Relaxed structures: CdZnSeTe

Films of CdZnSeTe with (11-20) faces were cut to different thicknesses. Each has the bulk's composition, and bare surfaces. Indices refer to the conventional cell of the ordered crystal (R3m). The in-plane lattice was held at the bulk's, and all atoms relaxed.

The (11-20) surface of CdZnSeTe (R3m), 6.3 Å film, relaxed in LDA:
12
Lattice="7.4264 0 0 -2.3953 6.9012 0 0 0 17.2176" pbc="T T F"
Te -1.032 6.157 6.145
Se 3.672 2.468 6.539
Cd 5.939 3.587 6.841
Zn 3.57 0.149 7.089
Te 0.28 2.53 8.609
Zn 2.76 3.335 8.609
Se 2.636 5.867 8.609
Cd -2.242 6.677 8.609
Zn 3.57 0.149 10.129
Cd 5.939 3.587 10.376
Se 3.672 2.468 10.679
Te -1.032 6.157 11.072

The (11-20) surface of CdZnSeTe (R3m), 8.4 Å film, relaxed in LDA:
16
Lattice="7.4264 0 0 -2.3953 6.9012 0 0 0 19.3264" pbc="T T F"
Te -0.974 6.123 5.972
Se 3.672 2.492 6.65
Cd 5.924 3.666 6.992
Zn 3.489 0.163 7.162
Cd 5.045 6.749 8.256
Zn 2.689 3.404 8.631
Se 2.575 5.912 8.646
Te 0.219 2.548 8.757
Te -0.978 5.999 10.569
Se 3.773 2.461 10.681
Zn 1.492 6.854 10.695
Cd 6.243 3.298 11.07
Zn 2.291 3.614 12.164
Cd 7.122 0.215 12.335
Se 2.475 5.942 12.677
Te 0.224 2.672 13.354

The (11-20) surface of CdZnSeTe (R3m), 10.5 Å film, relaxed in LDA:
20
Lattice="7.4264 0 0 -2.3953 6.9012 0 0 0 21.4352" pbc="T T F"
Te -1.003 6.197 6.029
Se 3.633 2.49 6.666
Cd 5.867 3.693 6.853
Zn 3.495 0.166 7.215
Cd 5.06 6.75 8.378
Te 0.22 2.575 8.539
Zn 2.679 3.401 8.677
Se 2.575 5.912 8.718
Se 3.708 2.475 10.718
Cd 6.173 3.314 10.718
Te -1.015 6.059 10.718
Zn 1.483 6.872 10.718
Se 2.575 5.912 12.717
Zn 2.679 3.401 12.758
Te 0.22 2.575 12.896
Cd 5.06 6.75 13.057
Zn 3.495 0.166 14.22
Cd 5.867 3.693 14.583
Se 3.633 2.49 14.769
Te -1.003 6.197 15.406

The (11-20) surface of CdZnSeTe (R3m), 12.7 Å film, relaxed in LDA:
24
Lattice="7.4264 0 0 -2.3953 6.9012 0 0 0 23.544" pbc="T T F"
Te -0.971 6.174 5.951
Se 3.635 2.507 6.736
Cd 5.881 3.714 6.914
Zn 3.467 0.168 7.23
Cd 5.008 6.772 8.224
Te 0.201 2.571 8.626
Zn 2.66 3.418 8.732
Se 2.56 5.93 8.736
Te -1.008 6.058 10.523
Se 3.703 2.492 10.788
Cd 6.168 3.341 10.83
Zn 1.46 6.888 10.76
Cd 4.97 6.792 12.714
Zn 2.657 3.438 12.784
Se 2.505 5.943 12.756
Te 0.189 2.608 13.021
Se 3.758 2.479 14.808
Zn 1.462 6.869 14.812
Te -0.997 6.021 14.918
Cd 6.206 3.321 15.32
Zn 2.27 3.619 16.314
Cd 7.078 0.264 16.63
Se 2.437 5.958 16.808
Te 0.227 2.723 17.593
